Relaxed structures: GaAlP2

In GaAlP2, every P atom was replaced by N, As or Sb. Each began in the structure of GaAlP2, and the atoms and the lattice relaxed within its symmetry.

GaAlP2 (Pmn21), relaxed in PBE (our DFT code):
{"group": "Pmn2_1", "cell": {"a": 3.896, "b": 7.789, "c": 5.506}, "sites": [["Al", "2a", 0, 0.8753, 0.0003], ["Ga", "2a", 0, 0.3755, 0.9999], ["P", "2a", 0, 0.1247, 0.7494], ["P", "2a", 0, 0.6256, 0.7504]]}

GaAlP2 (Pmn21), relaxed in PBEsol+D3 (GPAW):
{"group": "Pmn2_1", "cell": {"a": 3.859, "b": 7.713, "c": 5.452}, "sites": [["Al", "2a", 0, 0.8755, 0.0003], ["Ga", "2a", 0, 0.3752, 0.9999], ["P", "2a", 0, 0.1244, 0.7488], ["P", "2a", 0, 0.6261, 0.7509]]}

GaAlP2 (Pmn21), relaxed in r2SCAN+D4 (our DFT code):
{"group": "Pmn2_1", "cell": {"a": 3.853, "b": 7.704, "c": 5.446}, "sites": [["Al", "2a", 0, 0.8748, 0.0004], ["Ga", "2a", 0, 0.376, 0.9998], ["P", "2a", 0, 0.1254, 0.7504], ["P", "2a", 0, 0.625, 0.7494]]}

GaAlP2 (Pmn21), relaxed in LDA (CP2K):
{"group": "Pmn2_1", "cell": {"a": 3.831, "b": 7.66, "c": 5.415}, "sites": [["Al", "2a", 0, 0.8748, 0.0004], ["Ga", "2a", 0, 0.3762, 0.9998], ["P", "2a", 0, 0.1254, 0.7504], ["P", "2a", 0, 0.6251, 0.7494]]}

GaAlN2 (Pmn21), relaxed in PBE (our DFT code):
{"group": "Pmn2_1", "cell": {"a": 3.164, "b": 6.329, "c": 4.474}, "sites": [["Al", "2a", 0, 0.8781, 0.0004], ["Ga", "2a", 0, 0.3719, 0.9996], ["N", "2a", 0, 0.1178, 0.7411], ["N", "2a", 0, 0.6314, 0.7589]]}

GaAlN2 (Pmn21), relaxed in PBEsol+D3 (GPAW):
{"group": "Pmn2_1", "cell": {"a": 3.15, "b": 6.306, "c": 4.454}, "sites": [["Al", "2a", 0, 0.8789, 0.0008], ["Ga", "2a", 0, 0.3712, 0.9989], ["N", "2a", 0, 0.1163, 0.7394], ["N", "2a", 0, 0.6331, 0.7609]]}

GaAlN2 (Pmn21), relaxed in LDA (CP2K):
{"group": "Pmn2_1", "cell": {"a": 3.116, "b": 6.23, "c": 4.404}, "sites": [["Al", "2a", 0, 0.8782, 0.0004], ["Ga", "2a", 0, 0.3716, 0.9996], ["N", "2a", 0, 0.1177, 0.7409], ["N", "2a", 0, 0.6314, 0.7591]]}

GaAlAs2 (Pmn21), relaxed in PBE (our DFT code):
{"group": "Pmn2_1", "cell": {"a": 4.059, "b": 8.114, "c": 5.734}, "sites": [["Al", "2a", 0, 0.8755, 0.0006], ["As", "2a", 0, 0.1244, 0.7491], ["As", "2a", 0, 0.6259, 0.7506], ["Ga", "2a", 0, 0.3752, 0.9997]]}

GaAlAs2 (Pmn21), relaxed in PBEsol+D3 (GPAW):
{"group": "Pmn2_1", "cell": {"a": 4.003, "b": 8.001, "c": 5.653}, "sites": [["Al", "2a", 0, 0.8754, 0.0006], ["As", "2a", 0, 0.1247, 0.7494], ["As", "2a", 0, 0.6258, 0.7503], ["Ga", "2a", 0, 0.3755, 0.9997]]}

GaAlAs2 (Pmn21), relaxed in LDA (CP2K):
{"group": "Pmn2_1", "cell": {"a": 3.981, "b": 7.958, "c": 5.623}, "sites": [["Al", "2a", 0, 0.8749, 0.0008], ["As", "2a", 0, 0.1249, 0.7501], ["As", "2a", 0, 0.6254, 0.7497], ["Ga", "2a", 0, 0.3758, 0.9995]]}

GaAlSb2 (Pmn21), relaxed in PBEsol+D3 (GPAW):
{"group": "Pmn2_1", "cell": {"a": 4.319, "b": 8.646, "c": 6.091}, "sites": [["Al", "2a", 0, 0.8745, 0.0003], ["Ga", "2a", 0, 0.3765, 0.9996], ["Sb", "2a", 0, 0.1263, 0.7516], ["Sb", "2a", 0, 0.6244, 0.7484]]}

GaAlSb2 (Pmn21), relaxed in r2SCAN+D4 (our DFT code):
{"group": "Pmn2_1", "cell": {"a": 4.338, "b": 8.681, "c": 6.123}, "sites": [["Al", "2a", 0, 0.8743, 0.0006], ["Ga", "2a", 0, 0.3765, 0.9994], ["Sb", "2a", 0, 0.1262, 0.7518], ["Sb", "2a", 0, 0.6243, 0.7482]]}

GaAlSb2 (Pmn21), relaxed in LDA (CP2K):
{"group": "Pmn2_1", "cell": {"a": 4.302, "b": 8.609, "c": 6.067}, "sites": [["Al", "2a", 0, 0.8742, 0.0004], ["Ga", "2a", 0, 0.3763, 0.9996], ["Sb", "2a", 0, 0.1261, 0.7516], ["Sb", "2a", 0, 0.6242, 0.7484]]}

GaAlAs2 (Pmn21), held on the lattice of GaAlP2, relaxed in PBE (our DFT code):
{"group": "Pmn2_1", "cell": {"a": 3.896, "b": 7.789, "c": 5.506}, "sites": [["Al", "2a", 0, 0.8758, 0.0006], ["As", "2a", 0, 0.1251, 0.7495], ["As", "2a", 0, 0.6262, 0.7502], ["Ga", "2a", 0, 0.3759, 0.9997]]}

GaAlAs2 (Pmn21), held on the lattice of GaAlP2, relaxed in PBEsol+D3 (GPAW):
{"group": "Pmn2_1", "cell": {"a": 3.859, "b": 7.713, "c": 5.452}, "sites": [["Al", "2a", 0, 0.8765, 0.0006], ["As", "2a", 0, 0.1254, 0.7491], ["As", "2a", 0, 0.627, 0.7506], ["Ga", "2a", 0, 0.3764, 0.9997]]}

GaAlAs2 (Pmn21), held on the lattice of GaAlP2, relaxed in LDA (CP2K):
{"group": "Pmn2_1", "cell": {"a": 3.832, "b": 7.66, "c": 5.415}, "sites": [["Al", "2a", 0, 0.8759, 0.0007], ["As", "2a", 0, 0.1256, 0.75], ["As", "2a", 0, 0.6264, 0.7498], ["Ga", "2a", 0, 0.3767, 0.9996]]}
